Relaxed structures: Pt2Sn3

The amount of Rh in Pt2Sn3 was varied, by putting it in place of one Pt atom in cells of 30 and 10 atoms. In each cell the atoms and the lattice relaxed.

Pt2Sn3 (P63/mmc), relaxed in rev-vdW-DF2 (Quantum ESPRESSO):
{"group": "P6_3/mmc", "cell": {"a": 4.387, "c": 13.126}, "sites": [["Pt", "4f", "1/3", "2/3", 0.1436], ["Sn", "2b", 0, 0, 0.25], ["Sn", "4f", "1/3", "2/3", 0.5711]]}

Pt2Sn3 (P63/mmc), relaxed in HSE03+SOC (our DFT code):
{"group": "P6_3/mmc", "cell": {"a": 4.359, "c": 13.023}, "sites": [["Pt", "4f", "1/3", "2/3", 0.143], ["Sn", "2b", 0, 0, 0.25], ["Sn", "4f", "1/3", "2/3", 0.571]]}

Pt2Sn3 (P63/mmc), relaxed in vdW-DF-cx (SIESTA):
{"group": "P6_3/mmc", "cell": {"a": 4.399, "c": 13.135}, "sites": [["Pt", "4f", "1/3", "2/3", 0.1447], ["Sn", "2b", 0, 0, 0.25], ["Sn", "4f", "1/3", "2/3", 0.5711]]}

Rh substituting for Pt in Pt2Sn3 (P63/mmc), 8.33% Rh, relaxed in r2SCAN (our DFT code):
{"group": "P31m", "cell": {"a": 7.544, "c": 13.067}, "sites": [["Pt", "1a", 0, 0, 0.6424], ["Pt", "2b", "1/3", "2/3", 0.6442], ["Pt", "2b", "1/3", "2/3", 0.8574], ["Pt", "3c", 0, 0.6664, 0.357], ["Pt", "3c", 0, 0.6669, 0.1433], ["Rh", "1a", 0, 0, 0.8559], ["Sn", "1a", 0, 0, 0.0673], ["Sn", "1a", 0, 0, 0.4291], ["Sn", "2b", "1/3", "2/3", 0.0697], ["Sn", "2b", "1/3", "2/3", 0.4294], ["Sn", "3c", 0, 0.329, 0.7522], ["Sn", "3c", 0, 0.3326, 0.2492], ["Sn", "3c", 0, 0.6658, 0.5715], ["Sn", "3c", 0, 0.6721, 0.9279]]}

Rh substituting for Pt in Pt2Sn3 (P63/mmc), 8.33% Rh, relaxed in PBEsol (our DFT code):
{"group": "P31m", "cell": {"a": 7.519, "c": 13.001}, "sites": [["Pt", "1a", 0, 0, 0.3572], ["Pt", "2b", "1/3", "2/3", 0.1431], ["Pt", "2b", "1/3", "2/3", 0.3552], ["Pt", "3c", 0, 0.3332, 0.8563], ["Pt", "3c", 0, 0.3335, 0.6435], ["Rh", "1a", 0, 0, 0.1447], ["Sn", "1a", 0, 0, 0.571], ["Sn", "1a", 0, 0, 0.9324], ["Sn", "2b", "1/3", "2/3", 0.5708], ["Sn", "2b", "1/3", "2/3", 0.9301], ["Sn", "3c", 0, 0.3279, 0.0723], ["Sn", "3c", 0, 0.3343, 0.4282], ["Sn", "3c", 0, 0.6673, 0.7508], ["Sn", "3c", 0, 0.6711, 0.2477]]}

Rh substituting for Pt in Pt2Sn3 (P63/mmc), 8.33% Rh, relaxed in r2SCAN+SOC (our DFT code):
{"group": "P31m", "cell": {"a": 7.54, "c": 13.042}, "sites": [["Pt", "1a", 0, 0, 0.6425], ["Pt", "2b", "1/3", "2/3", 0.6443], ["Pt", "2b", "1/3", "2/3", 0.8572], ["Pt", "3c", 0, 0.6665, 0.357], ["Pt", "3c", 0, 0.6667, 0.1434], ["Rh", "1a", 0, 0, 0.8559], ["Sn", "1a", 0, 0, 0.0675], ["Sn", "1a", 0, 0, 0.4292], ["Sn", "2b", "1/3", "2/3", 0.0697], ["Sn", "2b", "1/3", "2/3", 0.4294], ["Sn", "3c", 0, 0.3292, 0.7521], ["Sn", "3c", 0, 0.3326, 0.2493], ["Sn", "3c", 0, 0.6658, 0.5716], ["Sn", "3c", 0, 0.6719, 0.928]]}

Rh substituting for Pt in Pt2Sn3 (P63/mmc), 8.33% Rh, relaxed in HSE06 (our DFT code):
{"group": "P31m", "cell": {"a": 7.519, "c": 13.039}, "sites": [["Pt", "1a", 0, 0, 0.3576], ["Pt", "2b", "1/3", "2/3", 0.1428], ["Pt", "2b", "1/3", "2/3", 0.3557], ["Pt", "3c", 0, 0.6663, 0.6431], ["Pt", "3c", 0, 0.667, 0.8566], ["Rh", "1a", 0, 0, 0.1438], ["Sn", "1a", 0, 0, 0.5707], ["Sn", "1a", 0, 0, 0.9329], ["Sn", "2b", "1/3", "2/3", 0.5703], ["Sn", "2b", "1/3", "2/3", 0.9306], ["Sn", "3c", 0, 0.3287, 0.2478], ["Sn", "3c", 0, 0.3326, 0.7507], ["Sn", "3c", 0, 0.6657, 0.4287], ["Sn", "3c", 0, 0.6722, 0.072]]}

Rh substituting for Pt in Pt2Sn3 (P63/mmc), 8.33% Rh, relaxed in vdW-DF-cx (SIESTA):
{"group": "P31m", "cell": {"a": 7.592, "c": 13.153}, "sites": [["Pt", "1a", 0, 0, 0.3562], ["Pt", "2b", "1/3", "2/3", 0.1441], ["Pt", "2b", "1/3", "2/3", 0.3539], ["Pt", "3c", 0, 0.3332, 0.8553], ["Pt", "3c", 0, 0.3335, 0.6446], ["Rh", "1a", 0, 0, 0.1456], ["Sn", "1a", 0, 0, 0.5708], ["Sn", "1a", 0, 0, 0.9323], ["Sn", "2b", "1/3", "2/3", 0.5707], ["Sn", "2b", "1/3", "2/3", 0.9303], ["Sn", "3c", 0, 0.3278, 0.0723], ["Sn", "3c", 0, 0.3344, 0.4284], ["Sn", "3c", 0, 0.6673, 0.7509], ["Sn", "3c", 0, 0.6712, 0.2476]]}

Rh substituting for Pt in Pt2Sn3 (P63/mmc), 25% Rh, relaxed in r2SCAN (our DFT code):
10
Lattice="4.3204 0 0 -2.1602 3.7416 0 0 0 13.1497" pbc="T T T"
Sn 2.16 1.247 0.973
Rh 0 2.494 1.884
Sn 0 0 3.216
Pt 0 2.494 4.668
Sn 2.16 1.247 5.624
Sn 0 2.494 7.487
Pt 2.16 1.247 8.455
Sn 0 0 9.887
Pt 2.16 1.247 11.253
Sn 0 2.494 12.301

Rh substituting for Pt in Pt2Sn3 (P63/mmc), 25% Rh, relaxed in PBEsol (our DFT code):
10
Lattice="4.3058 0 0 -2.1529 3.7289 0 0 0 13.0778" pbc="T T T"
Sn 2.153 1.243 0.971
Rh 0 2.486 1.882
Sn 0 0 3.194
Pt 0 2.486 4.636
Sn 2.153 1.243 5.591
Sn 0 2.486 7.448
Pt 2.153 1.243 8.416
Sn 0 0 9.833
Pt 2.153 1.243 11.187
Sn 0 2.486 12.232

Rh substituting for Pt in Pt2Sn3 (P63/mmc), 25% Rh, relaxed in rev-vdW-DF2 (Quantum ESPRESSO):
10
Lattice="4.3341 0 0 -2.1671 3.7535 0 0 0 13.2007" pbc="T T T"
Sn 2.167 1.251 0.98
Rh 0 2.502 1.897
Sn 0 0 3.221
Pt 0 2.502 4.68
Sn 2.167 1.251 5.644
Sn 0 2.502 7.518
Pt 2.167 1.251 8.493
Sn 0 0 9.928
Pt 2.167 1.251 11.294
Sn 0 2.502 12.349

Rh substituting for Pt in Pt2Sn3 (P63/mmc), 25% Rh, relaxed in r2SCAN+SOC (our DFT code):
10
Lattice="4.3186 0 0 -2.1593 3.74 0 0 0 13.1285" pbc="T T T"
Sn 2.159 1.247 0.969
Rh 0 2.493 1.883
Sn 0 0 3.214
Pt 0 2.493 4.662
Sn 2.159 1.247 5.613
Sn 0 2.493 7.477
Pt 2.159 1.247 8.442
Sn 0 0 9.873
Pt 2.159 1.247 11.231
Sn 0 2.493 12.278

Rh substituting for Pt in Pt2Sn3 (P63/mmc), 25% Rh, relaxed in HSE06 (our DFT code):
10
Lattice="4.304 0 0 -2.152 3.7274 0 0 0 13.1298" pbc="T T T"
Sn 2.152 1.242 0.976
Rh 0 2.485 1.876
Sn 0 0 3.216
Pt 0 2.485 4.661
Sn 2.152 1.242 5.617
Sn 0 2.485 7.47
Pt 2.152 1.242 8.443
Sn 0 0 9.868
Pt 2.152 1.242 11.238
Sn 0 2.485 12.286

Rh substituting for Pt in Pt2Sn3 (P63/mmc), 25% Rh, relaxed in HSE03+SOC (our DFT code):
10
Lattice="4.3089 0 0 -2.1545 3.7316 0 0 0 13.124" pbc="T T T"
Sn 2.154 1.244 0.97
Rh 0 2.488 1.879
Sn 0 0 3.213
Pt 0 2.488 4.661
Sn 2.154 1.244 5.613
Sn 0 2.488 7.471
Pt 2.154 1.244 8.44
Sn 0 0 9.869
Pt 2.154 1.244 11.227
Sn 0 2.488 12.276

Rh substituting for Pt in Pt2Sn3 (P63/mmc), 25% Rh, relaxed in vdW-DF-cx (SIESTA):
10
Lattice="4.3481 0 0 -2.1741 3.7656 0 0 0 13.2109" pbc="T T T"
Sn 2.174 1.255 0.984
Rh 0 2.51 1.909
Sn 0 0 3.224
Pt 0 2.51 4.671
Sn 2.174 1.255 5.651
Sn 0 2.51 7.524
Pt 2.174 1.255 8.514
Sn 0 0 9.934
Pt 2.174 1.255 11.29
Sn 0 2.51 12.355
